Relaxed structures: ZnSnSb2

A uniaxial stress strained ZnSnSb2 along [110]. Positive strain is tensile. The atoms and the rest of the lattice relaxed, so that the only stress is the imposed one.

ZnSnSb2 (I-42d), +0.8% uniaxial strain along [110], relaxed in r2SCAN:
{"group": "Fdd2", "cell": {"a": 8.924, "b": 8.996, "c": 12.625}, "sites": [["Sb", "16b", 0.0129, 0.2373, 0.3747], ["Sn", "8a", 0, 0, 0.7504], ["Zn", "8a", 0, 0, 0.2503]]}

ZnSnSb2 (I-42d), +0.8% uniaxial strain along [110], relaxed in PBEsol:
{"group": "Fdd2", "cell": {"a": 8.869, "b": 8.942, "c": 12.562}, "sites": [["Sb", "16b", 0.0139, 0.2363, 0.3747], ["Sn", "8a", 0, 0, 0.7503], ["Zn", "8a", 0, 0, 0.2503]]}

ZnSnSb2 (I-42d), +1.6% uniaxial strain along [110], relaxed in r2SCAN:
{"group": "Fdd2", "cell": {"a": 8.923, "b": 9.067, "c": 12.577}, "sites": [["Sb", "16b", 0.0128, 0.2375, 0.3744], ["Sn", "8a", 0, 0, 0.7507], ["Zn", "8a", 0, 0, 0.2505]]}

ZnSnSb2 (I-42d), +1.6% uniaxial strain along [110], relaxed in PBEsol:
{"group": "Fdd2", "cell": {"a": 8.869, "b": 9.013, "c": 12.509}, "sites": [["Sb", "16b", 0.0139, 0.2365, 0.3743], ["Sn", "8a", 0, 0, 0.7507], ["Zn", "8a", 0, 0, 0.2507]]}

ZnSnSb2 (I-42d), +1.6% uniaxial strain along [110], relaxed in HSE06:
{"group": "Fdd2", "cell": {"a": 8.944, "b": 9.086, "c": 12.587}, "sites": [["Sb", "16b", 0.0109, 0.2394, 0.3744], ["Sn", "8a", 0, 0, 0.7506], ["Zn", "8a", 0, 0, 0.2506]]}

ZnSnSb2 (I-42d), +1.6% uniaxial strain along [110], relaxed in HISS:
{"group": "Fdd2", "cell": {"a": 8.889, "b": 9.029, "c": 12.507}, "sites": [["Sb", "16b", 0.0106, 0.2397, 0.3744], ["Sn", "8a", 0, 0, 0.7507], ["Zn", "8a", 0, 0, 0.2505]]}

ZnSnSb2 (I-42d), +2.4% uniaxial strain along [110], relaxed in r2SCAN:
{"group": "Fdd2", "cell": {"a": 8.921, "b": 9.139, "c": 12.529}, "sites": [["Sb", "16b", 0.0126, 0.2377, 0.3741], ["Sn", "8a", 0, 0, 0.7511], ["Zn", "8a", 0, 0, 0.2507]]}

ZnSnSb2 (I-42d), +2.4% uniaxial strain along [110], relaxed in PBEsol:
{"group": "Fdd2", "cell": {"a": 8.865, "b": 9.084, "c": 12.46}, "sites": [["Sb", "16b", 0.0138, 0.2367, 0.374], ["Sn", "8a", 0, 0, 0.751], ["Zn", "8a", 0, 0, 0.251]]}

ZnSnSb2 (I-42d), +2.4% uniaxial strain along [110], relaxed in HSE06:
{"group": "Fdd2", "cell": {"a": 8.941, "b": 9.158, "c": 12.538}, "sites": [["Sb", "16b", 0.0107, 0.2397, 0.3741], ["Sn", "8a", 0, 0, 0.751], ["Zn", "8a", 0, 0, 0.2508]]}

ZnSnSb2 (I-42d), +2.4% uniaxial strain along [110], relaxed in HISS:
{"group": "Fdd2", "cell": {"a": 8.891, "b": 9.1, "c": 12.457}, "sites": [["Sb", "16b", 0.0104, 0.2399, 0.3741], ["Sn", "8a", 0, 0, 0.751], ["Zn", "8a", 0, 0, 0.2507]]}

ZnSnSb2 (I-42d), +2.4% uniaxial strain along [110], other dimensions held, relaxed in r2SCAN:
{"group": "Fdd2", "cell": {"a": 8.925, "b": 9.139, "c": 12.675}, "sites": [["Sb", "16b", 0.0126, 0.2377, 0.3742], ["Sn", "8a", 0, 0, 0.751], ["Zn", "8a", 0, 0, 0.2506]]}

ZnSnSb2 (I-42d), +2.4% uniaxial strain along [110], other dimensions held, relaxed in PBEsol:
{"group": "Fdd2", "cell": {"a": 8.871, "b": 9.084, "c": 12.614}, "sites": [["Sb", "16b", 0.0137, 0.2368, 0.3741], ["Sn", "8a", 0, 0, 0.751], ["Zn", "8a", 0, 0, 0.2509]]}

ZnSnSb2 (I-42d), +2.4% uniaxial strain along [110], other dimensions held, relaxed in HSE06:
{"group": "Fdd2", "cell": {"a": 8.943, "b": 9.158, "c": 12.688}, "sites": [["Sb", "16b", 0.0107, 0.2398, 0.3742], ["Sn", "8a", 0, 0, 0.751], ["Zn", "8a", 0, 0, 0.2507]]}

ZnSnSb2 (I-42d), +2.4% uniaxial strain along [110], other dimensions held, relaxed in HISS:
{"group": "Fdd2", "cell": {"a": 8.886, "b": 9.1, "c": 12.607}, "sites": [["Sb", "16b", 0.0103, 0.24, 0.3742], ["Sn", "8a", 0, 0, 0.751], ["Zn", "8a", 0, 0, 0.2507]]}
